Ca3Al4Ga2 (P-62m)

Ca3Al4Ga2 was derived from Ca3Al4Sn2 (P-62m) by replacing Sn by Ga.

Structure relaxed by r2SCAN in our DFT code. Relaxed separately: PBEsol (our DFT code) and the machine-learned potential MACE-MPA-0.

Computing times, on virtual CPUs of a shared AMD EPYC server
Method | k-points | One run
r2SCAN (our DFT code) | 5×5×7 | 47 s on 1 CPU
PBEsol (our DFT code) | 5×5×7 | 25 s on 1 CPU
r2SCAN+rVV10 (VASP) | 5×5×7 | not given
SCAN+rVV10 (VASP) | 5×5×7 | not given
HSE06 (our DFT code) | 5×5×7 | 91 s on 4 CPUs
HISS (our DFT code) | 5×5×7 | 90 s on 4 CPUs
MACE-MPA-0 | n/a | under 1 s on 1 CPU
One run is the wall time to compute the 9-atom cell from scratch, at fixed geometry with those k-points, plus any analysis of its bands, orbitals and charges, which differs between methods.

The resistivity is only the part that phonons cause in a perfect, ordered crystal, by the Boltzmann equation with harmonic phonons and no thermal expansion. In tests, half of 74 compounds measured 1.1 to 2 times r2SCAN's value, or 1.2 to 2.1 times PBEsol's, in part from their defects. A quarter measured more, carbides often several times as much, and a few about a third less than was computed. The mean over directions is the inverse of the mean conductivity, and is near a polycrystal's value.

data_Ca3Al4Ga2
_symmetry_space_group_name_H-M 'P-62m'
_symmetry_Int_Tables_number 189
_cell_length_a 7.059
_cell_length_b 7.059
_cell_length_c 4.516
_cell_angle_alpha 90
_cell_angle_beta 90
_cell_angle_gamma 120
loop_
_atom_site_label
_atom_site_fract_x
_atom_site_fract_y
_atom_site_fract_z
Al1 0 0 0
Al2 0 0.7576 0.5
Ca1 0 0.432 0
Ga1 0.3333 0.6667 0.5

Method | Formation energy (eV/atom) | Volume per atom (Å³) | Resistivity from phonons at 300 K (mean over directions), in μΩ cm | Bulk modulus (GPa)
r2SCAN | −0.396 | 21.65 | 31.7 | n/a
PBEsol | −0.368 | 21.21 | 31.9 | 56
MACE-MPA-0 | −0.349 | 21.71 | n/a | 48

It has no band gap in r2SCAN, and the states at the Fermi level are mainly Ga p and Al p. It has none in HSE06 or HISS either.

At 0 K, r2SCAN finds no imaginary vibration in a supercell of 108 atoms.